Relaxed structures: Sn8Ge3Si5

In Sn8Ge3Si5, one Si atom in 10 (site 3 of 5) was replaced by P or As. All runs used one cell of 32 atoms, in which the atoms and the lattice relaxed.

Sn8Ge3Si5 (Pm), relaxed in r2SCAN+rVV10 (our DFT code):
{"group": "Pm", "cell": {"a": 8.554, "b": 4.227, "c": 12.767, "beta": 109.44}, "sites": [["Ge", "1a", 0.0726, 0, 0.6377], ["Ge", "1a", 0.5651, 0, 0.6429], ["Ge", "1b", 0.4141, 0.5, 0.8614], ["Si", "1a", 0.3071, 0, 0.0935], ["Si", "1a", 0.3678, 0, 0.753], ["Si", "1a", 0.8745, 0, 0.7397], ["Si", "1b", 0.2579, 0.5, 0.9894], ["Si", "1b", 0.5098, 0.5, 0.5336], ["Sn", "1a", 0.1499, 0, 0.2356], ["Sn", "1a", 0.5948, 0, 0.2479], ["Sn", "1a", 0.8112, 0, 0.1297], ["Sn", "1b", 0.0092, 0.5, 0.5086], ["Sn", "1b", 0.2201, 0.5, 0.3843], ["Sn", "1b", 0.6707, 0.5, 0.3958], ["Sn", "1b", 0.7286, 0.5, 0.9836], ["Sn", "1b", 0.9465, 0.5, 0.8634]]}

Sn8Ge3Si5 (Pm), relaxed in HSE06 (our DFT code):
{"group": "Pm", "cell": {"a": 8.566, "b": 4.245, "c": 12.811, "beta": 109.42}, "sites": [["Ge", "1a", 0.0721, 0, 0.6374], ["Ge", "1a", 0.5653, 0, 0.6417], ["Ge", "1b", 0.4152, 0.5, 0.8622], ["Si", "1a", 0.3068, 0, 0.0952], ["Si", "1a", 0.3683, 0, 0.7528], ["Si", "1a", 0.8747, 0, 0.7405], ["Si", "1b", 0.2572, 0.5, 0.9898], ["Si", "1b", 0.51, 0.5, 0.5319], ["Sn", "1a", 0.1491, 0, 0.2368], ["Sn", "1a", 0.5958, 0, 0.2478], ["Sn", "1a", 0.8107, 0, 0.1285], ["Sn", "1b", 0.009, 0.5, 0.5091], ["Sn", "1b", 0.2192, 0.5, 0.3842], ["Sn", "1b", 0.6708, 0.5, 0.3942], ["Sn", "1b", 0.7297, 0.5, 0.9845], ["Sn", "1b", 0.9459, 0.5, 0.8634]]}

Sn8Ge3Si5 (Pm), relaxed in HSE12s (our DFT code):
{"group": "Pm", "cell": {"a": 8.559, "b": 4.241, "c": 12.801, "beta": 109.42}, "sites": [["Ge", "1a", 0.0721, 0, 0.6374], ["Ge", "1a", 0.5653, 0, 0.6416], ["Ge", "1b", 0.4152, 0.5, 0.8622], ["Si", "1a", 0.3068, 0, 0.0953], ["Si", "1a", 0.3683, 0, 0.7528], ["Si", "1a", 0.8747, 0, 0.7405], ["Si", "1b", 0.2573, 0.5, 0.9899], ["Si", "1b", 0.51, 0.5, 0.5317], ["Sn", "1a", 0.1491, 0, 0.2369], ["Sn", "1a", 0.5959, 0, 0.2477], ["Sn", "1a", 0.8108, 0, 0.1285], ["Sn", "1b", 0.009, 0.5, 0.5092], ["Sn", "1b", 0.2191, 0.5, 0.3842], ["Sn", "1b", 0.6709, 0.5, 0.3942], ["Sn", "1b", 0.7298, 0.5, 0.9845], ["Sn", "1b", 0.9459, 0.5, 0.8635]]}

Sn8Ge3Si5 (Pm), relaxed in LDA (CP2K):
{"group": "Pm", "cell": {"a": 8.435, "b": 4.178, "c": 12.569, "beta": 109.48}, "sites": [["Ge", "1a", 0.0723, 0, 0.6372], ["Ge", "1a", 0.5649, 0, 0.6417], ["Ge", "1b", 0.4154, 0.5, 0.8621], ["Si", "1a", 0.307, 0, 0.0955], ["Si", "1a", 0.3686, 0, 0.7528], ["Si", "1a", 0.8743, 0, 0.7402], ["Si", "1b", 0.2575, 0.5, 0.9904], ["Si", "1b", 0.5096, 0.5, 0.5315], ["Sn", "1a", 0.1479, 0, 0.2369], ["Sn", "1a", 0.5971, 0, 0.2482], ["Sn", "1a", 0.8107, 0, 0.1287], ["Sn", "1b", 0.0089, 0.5, 0.5086], ["Sn", "1b", 0.2178, 0.5, 0.3838], ["Sn", "1b", 0.672, 0.5, 0.3942], ["Sn", "1b", 0.7301, 0.5, 0.9845], ["Sn", "1b", 0.9459, 0.5, 0.8638]]}

P substituting for Si (site 3 of 5) in Sn8Ge3Si5 (Pm), 1 in 10, relaxed in r2SCAN (our DFT code):
32
Lattice="0 8.5403 0 -8.6225 0 0.0065 4.3022 -4.2701 11.9755" pbc="T T T"
Si -2.263 0 1.109
Si -2.256 4.27 1.137
Sn -6.416 0 1.502
Sn -6.423 4.27 1.572
Sn -0.263 0 2.787
Sn -0.276 4.27 2.824
Sn -4.072 0 2.972
Sn -4.062 4.27 3.018
Sn -0.247 2.123 4.586
Sn -0.247 6.417 4.586
Sn -4.087 2.11 4.77
Sn -4.087 6.43 4.77
Sn 2.087 -2.135 6.108
Sn 2.087 2.135 6.108
Si -2.086 -2.13 6.402
Si -2.086 2.13 6.402
Ge 2.124 4.27 7.638
Ge -2.124 0 7.723
Ge 2.114 0 7.655
Ge -2.102 4.27 7.7
Si -4.371 0 8.867
Si -4.354 4.27 8.871
P 0.094 0 9.029
Si 0.075 4.27 9.006
Sn -4.449 -2.131 10.342
Ge 0.137 -2.149 10.301
Sn -4.449 2.131 10.342
Ge 0.137 2.149 10.301
Sn -2.05 -2.105 11.77
Si 2.033 -2.125 11.847
Sn -2.05 2.105 11.77
Si 2.033 2.125 11.847

P substituting for Si (site 3 of 5) in Sn8Ge3Si5 (Pm), 1 in 10, relaxed in PBEsol (our DFT code):
32
Lattice="0 8.4909 0 -8.6108 0 0.0091 4.2926 -4.2454 11.9081" pbc="T T T"
Si -2.275 0 1.067
Si -2.263 4.245 1.107
Sn -6.407 0 1.512
Sn -6.403 4.245 1.603
Sn -0.285 0 2.743
Sn -0.291 4.245 2.788
Sn -4.051 0 2.952
Sn -4.027 4.245 3.019
Sn -0.268 2.109 4.557
Sn -0.268 6.382 4.557
Sn -4.07 2.088 4.776
Sn -4.07 6.402 4.776
Sn 2.072 -2.125 6.056
Sn 2.072 2.125 6.056
Si -2.071 -2.118 6.4
Si -2.071 2.118 6.4
Ge 2.105 0 7.608
Ge 2.118 4.245 7.601
Ge -2.103 0 7.707
Ge -2.095 4.245 7.685
Si -4.361 0 8.807
Si -4.347 4.245 8.811
P 0.09 0 8.975
Si 0.072 4.245 8.951
Ge 0.135 -2.13 10.23
Ge 0.135 2.13 10.23
Sn -4.454 -2.118 10.286
Sn -4.454 2.118 10.286
Sn -2.049 -2.083 11.696
Sn -2.049 2.083 11.696
Si 2.019 -2.109 11.773
Si 2.019 2.109 11.773

P substituting for Si (site 3 of 5) in Sn8Ge3Si5 (Pm), 1 in 10, relaxed in r2SCAN+rVV10 (our DFT code):
32
Lattice="0 8.5043 0 -8.5949 0 0.0088 4.2852 -4.2522 11.91" pbc="T T T"
Si -2.265 0 1.091
Si -2.256 4.252 1.124
Sn -6.394 0 1.501
Sn -6.398 4.252 1.579
Sn -0.269 0 2.759
Sn -0.281 4.252 2.802
Sn -4.055 0 2.96
Sn -4.041 4.252 3.013
Sn -0.253 2.112 4.556
Sn -0.253 6.392 4.556
Sn -4.069 2.098 4.758
Sn -4.069 6.406 4.758
Sn 2.075 -2.126 6.065
Sn 2.075 2.126 6.065
Si -2.072 -2.12 6.382
Si -2.072 2.12 6.382
Ge 2.104 0 7.609
Ge 2.114 4.252 7.593
Ge -2.109 0 7.695
Ge -2.094 4.252 7.668
Si -4.357 0 8.816
Si -4.342 4.252 8.82
P 0.092 0 8.978
Si 0.073 4.252 8.956
Ge 0.131 -2.138 10.238
Ge 0.131 2.138 10.238
Sn -4.44 -2.122 10.289
Sn -4.44 2.122 10.289
Sn -2.045 -2.092 11.706
Sn -2.045 2.092 11.706
Si 2.017 -2.114 11.779
Si 2.017 2.114 11.779

P substituting for Si (site 3 of 5) in Sn8Ge3Si5 (Pm), 1 in 10, relaxed in HSE06 (our DFT code):
32
Lattice="0 8.5336 0 -8.6044 0 0.0076 4.2916 -4.2668 11.9666" pbc="T T T"
Si -2.256 0 1.118
Si -2.248 4.267 1.147
Sn -6.401 0 1.496
Sn -6.409 4.267 1.57
Sn -0.257 0 2.789
Sn -0.27 4.267 2.829
Sn -4.067 0 2.972
Sn -4.055 4.267 3.019
Sn -0.245 2.121 4.577
Sn -0.245 6.413 4.577
Sn -4.082 2.108 4.76
Sn -4.082 6.426 4.76
Sn 2.082 -2.132 6.101
Sn 2.082 2.132 6.101
Si -2.083 -2.127 6.389
Si -2.083 2.127 6.389
Ge 2.107 0 7.646
Ge 2.121 4.267 7.625
Ge -2.117 0 7.718
Ge -2.1 4.267 7.687
Si -4.362 0 8.867
Si -4.344 4.267 8.87
P 0.087 0 9.02
Si 0.071 4.267 8.998
Sn -4.439 -2.129 10.337
Ge 0.129 -2.143 10.296
Sn -4.439 2.129 10.337
Ge 0.129 2.143 10.296
Sn -2.051 -2.101 11.77
Si 2.03 -2.122 11.841
Sn -2.051 2.101 11.77
Si 2.03 2.122 11.841

P substituting for Si (site 3 of 5) in Sn8Ge3Si5 (Pm), 1 in 10, relaxed in HSE12s (our DFT code):
32
Lattice="0 8.5245 0 -8.5967 0 0.0078 4.2875 -4.2623 11.9543" pbc="T T T"
Si -2.254 0 1.117
Si -2.246 4.262 1.148
Sn -6.396 0 1.494
Sn -6.404 4.262 1.567
Sn -0.256 0 2.785
Sn -0.269 4.262 2.827
Sn -4.064 0 2.968
Sn -4.053 4.262 3.016
Sn -0.243 2.118 4.573
Sn -0.243 6.406 4.573
Sn -4.079 2.105 4.754
Sn -4.079 6.419 4.754
Sn 2.081 -2.129 6.096
Sn 2.081 2.129 6.096
Si -2.081 -2.125 6.381
Si -2.081 2.125 6.381
Ge 2.105 0 7.64
Ge 2.119 4.262 7.618
Ge -2.115 0 7.709
Ge -2.099 4.262 7.678
Si -4.357 0 8.859
Si -4.34 4.262 8.861
P 0.086 0 9.01
Si 0.071 4.262 8.988
Sn -4.436 -2.127 10.327
Ge 0.129 -2.138 10.286
Sn -4.436 2.127 10.327
Ge 0.129 2.138 10.286
Sn -2.05 -2.099 11.758
Si 2.028 -2.119 11.829
Sn -2.05 2.099 11.758
Si 2.028 2.119 11.829

P substituting for Si (site 3 of 5) in Sn8Ge3Si5 (Pm), 1 in 10, relaxed in LDA (CP2K):
32
Lattice="0 8.4045 0 -8.4743 0 0.007 4.2273 -4.2023 11.7225" pbc="T T T"
Si -2.221 0 1.097
Si -2.212 4.202 1.132
Sn -6.302 0 1.466
Sn -6.31 4.202 1.536
Sn -0.242 0 2.732
Sn -0.252 4.202 2.775
Sn -4.014 0 2.916
Sn -4.006 4.202 2.965
Sn -0.232 2.088 4.478
Sn -0.232 6.316 4.478
Sn -4.03 2.075 4.662
Sn -4.03 6.33 4.662
Sn 2.049 -2.101 5.969
Sn 2.049 2.101 5.969
Si -2.05 -2.097 6.255
Si -2.05 2.097 6.255
Ge 2.079 0 7.482
Ge -2.067 4.202 7.533
Ge 2.085 4.202 7.469
Ge -2.083 0 7.554
Si -4.289 0 8.684
Si -4.277 4.202 8.683
P 0.081 0 8.833
Si 0.065 4.202 8.812
Sn -4.369 -2.098 10.129
Ge 0.126 -2.113 10.09
Sn -4.369 2.098 10.129
Ge 0.126 2.113 10.09
Sn -2.024 -2.071 11.531
Sn -2.024 2.071 11.531
Si 2.001 -2.088 11.607
Si 2.001 2.088 11.607

As substituting for Si (site 3 of 5) in Sn8Ge3Si5 (Pm), 1 in 10, relaxed in r2SCAN (our DFT code):
32
Lattice="0 8.5622 0 -8.6355 0 0.004 4.3121 -4.2811 12.0317" pbc="T T T"
Si -2.237 0 1.146
Si -2.243 4.281 1.131
Sn -6.442 0 1.545
Sn -6.441 4.281 1.551
Sn -0.263 0 2.849
Sn -0.271 4.281 2.841
Sn -4.076 0 2.986
Sn -4.07 4.281 2.982
Sn -0.245 2.14 4.622
Sn -0.245 6.423 4.622
Sn -4.094 2.14 4.752
Sn -4.094 6.422 4.752
Sn 2.108 -2.157 6.121
Sn 2.108 2.157 6.121
Si -2.114 -2.149 6.411
Si -2.114 2.149 6.411
Ge 2.185 0 7.633
Ge -2.194 0 7.697
Ge -2.114 4.281 7.733
Ge 2.134 4.281 7.677
Si -4.374 0 8.912
Si -4.36 4.281 8.906
Si 0.078 4.281 9.049
As 0.083 0 9.072
Ge 0.144 -2.225 10.407
Sn -4.45 -2.145 10.382
Sn -4.45 2.145 10.382
Ge 0.144 2.225 10.407
Sn -2.063 -2.137 11.843
Sn -2.063 2.137 11.843
Si 2.06 -2.149 11.921
Si 2.06 2.149 11.921

As substituting for Si (site 3 of 5) in Sn8Ge3Si5 (Pm), 1 in 10, relaxed in PBEsol (our DFT code):
32
Lattice="0 8.5189 0 -8.6189 0 0.0058 4.3013 -4.2595 11.972" pbc="T T T"
Si -2.243 0 1.108
Si -2.245 4.259 1.098
Sn -6.429 0 1.562
Sn -6.421 4.259 1.573
Sn -0.283 0 2.816
Sn -0.287 4.259 2.809
Sn -4.049 0 2.969
Sn -4.038 4.259 2.973
Sn -0.265 2.129 4.6
Sn -0.265 6.39 4.6
Sn -4.075 2.126 4.752
Sn -4.075 6.393 4.752
Sn 2.095 -2.149 6.074
Sn 2.095 2.149 6.074
Si -2.103 -2.14 6.41
Si -2.103 2.14 6.41
Ge 2.178 0 7.59
Ge 2.128 4.259 7.642
Ge -2.179 0 7.678
Ge -2.107 4.259 7.718
Si -4.363 0 8.863
Si -4.349 4.259 8.854
As 0.08 0 9.026
Si 0.074 4.259 8.997
Ge 0.144 -2.21 10.346
Sn -4.45 -2.135 10.333
Sn -4.45 2.135 10.333
Ge 0.144 2.21 10.346
Sn -2.06 -2.124 11.778
Sn -2.06 2.124 11.778
Si 2.05 -2.136 11.858
Si 2.05 2.136 11.858

As substituting for Si (site 3 of 5) in Sn8Ge3Si5 (Pm), 1 in 10, relaxed in r2SCAN+rVV10 (our DFT code):
32
Lattice="0 8.5261 0 -8.6079 0 0.0063 4.2951 -4.263 11.9679" pbc="T T T"
Si -2.238 0 1.13
Si -2.242 4.263 1.117
Sn -6.421 0 1.545
Sn -6.418 4.263 1.556
Sn -0.269 0 2.824
Sn -0.277 4.263 2.82
Sn -4.059 0 2.975
Sn -4.051 4.263 2.975
Sn -0.252 2.13 4.595
Sn -0.252 6.396 4.595
Sn -4.077 2.13 4.739
Sn -4.077 6.396 4.739
Sn 2.097 -2.148 6.08
Sn 2.097 2.148 6.08
Si -2.102 -2.139 6.391
Si -2.102 2.139 6.391
Ge 2.175 0 7.589
Ge 2.124 4.263 7.632
Ge -2.182 0 7.67
Ge -2.106 4.263 7.702
Si -4.361 0 8.865
Si -4.347 4.263 8.857
As 0.083 0 9.024
Si 0.075 4.263 8.998
Ge 0.139 -2.214 10.347
Sn -4.44 -2.136 10.331
Sn -4.44 2.136 10.331
Ge 0.139 2.214 10.347
Sn -2.058 -2.126 11.781
Sn -2.058 2.126 11.781
Si 2.046 -2.139 11.856
Si 2.046 2.139 11.856

As substituting for Si (site 3 of 5) in Sn8Ge3Si5 (Pm), 1 in 10, relaxed in HSE06 (our DFT code):
32
Lattice="0 8.5544 0 -8.6191 0 0.0044 4.3033 -4.2772 12.0266" pbc="T T T"
Si -2.236 4.277 1.14
Si -2.231 0 1.154
Sn -6.43 0 1.543
Sn -6.429 4.277 1.548
Sn -0.267 4.277 2.845
Sn -0.258 0 2.852
Sn -4.07 0 2.986
Sn -4.065 4.277 2.982
Sn -0.243 2.137 4.617
Sn -0.243 6.417 4.617
Sn -4.089 2.138 4.743
Sn -4.089 6.416 4.743
Sn 2.105 -2.154 6.117
Sn 2.105 2.154 6.117
Si -2.112 -2.146 6.4
Si -2.112 2.146 6.4
Ge 2.18 0 7.628
Ge -2.187 0 7.693
Ge -2.112 4.277 7.724
Ge 2.131 4.277 7.667
Si -4.365 0 8.915
Si -4.351 4.277 8.908
Si 0.075 4.277 9.043
As 0.079 0 9.067
Ge 0.138 -2.219 10.404
Sn -4.44 -2.143 10.381
Sn -4.44 2.143 10.381
Ge 0.138 2.219 10.404
Sn -2.063 -2.135 11.845
Sn -2.063 2.135 11.845
Si 2.058 -2.146 11.918
Si 2.058 2.146 11.918

As substituting for Si (site 3 of 5) in Sn8Ge3Si5 (Pm), 1 in 10, relaxed in HSE12s (our DFT code):
32
Lattice="0 8.5473 0 -8.6117 0 0.005 4.2989 -4.2736 12.0123" pbc="T T T"
Si -2.234 4.274 1.14
Si -2.23 0 1.152
Sn -6.424 0 1.539
Sn -6.424 4.274 1.547
Sn -0.258 0 2.847
Sn -0.266 4.274 2.843
Sn -4.068 0 2.982
Sn -4.063 4.274 2.98
Sn -0.242 2.135 4.611
Sn -0.242 6.413 4.611
Sn -4.086 2.136 4.738
Sn -4.086 6.412 4.738
Sn 2.103 -2.151 6.111
Sn 2.103 2.151 6.111
Si -2.109 -2.144 6.391
Si -2.109 2.144 6.391
Ge 2.178 0 7.622
Ge -2.185 0 7.684
Ge -2.11 4.274 7.713
Ge 2.128 4.274 7.658
Si -4.361 0 8.906
Si -4.347 4.274 8.898
Si 0.073 4.274 9.033
As 0.079 0 9.056
Ge 0.137 -2.215 10.392
Sn -4.437 -2.141 10.37
Sn -4.437 2.141 10.37
Ge 0.137 2.215 10.392
Sn -2.063 -2.132 11.831
Sn -2.063 2.132 11.831
Si 2.055 -2.143 11.905
Si 2.055 2.143 11.905

As substituting for Si (site 3 of 5) in Sn8Ge3Si5 (Pm), 1 in 10, relaxed in LDA (CP2K):
32
Lattice="0 8.4292 0 -8.4868 0 0.0047 4.2367 -4.2146 11.7761" pbc="T T T"
Si -2.197 0 1.133
Si -2.2 4.215 1.124
Sn -6.329 0 1.508
Sn -6.328 4.215 1.516
Sn -0.242 0 2.794
Sn -0.249 4.215 2.791
Sn -4.018 0 2.93
Sn -4.014 4.215 2.929
Sn -0.23 2.106 4.513
Sn -0.23 6.324 4.513
Sn -4.036 2.105 4.643
Sn -4.036 6.324 4.643
Sn 2.071 -2.124 5.982
Sn 2.071 2.124 5.982
Si -2.077 -2.117 6.263
Si -2.077 2.117 6.263
Ge -2.153 0 7.524
Ge 2.148 0 7.459
Ge 2.094 4.215 7.506
Ge -2.078 4.215 7.565
Si -4.293 0 8.729
Si -4.282 4.215 8.717
As 0.072 0 8.876
Si 0.068 4.215 8.852
Ge 0.133 -2.188 10.193
Sn -4.37 -2.113 10.169
Sn -4.37 2.113 10.169
Ge 0.133 2.188 10.193
Sn -2.037 -2.103 11.602
Sn -2.037 2.103 11.602
Si 2.028 -2.113 11.68
Si 2.028 2.113 11.68
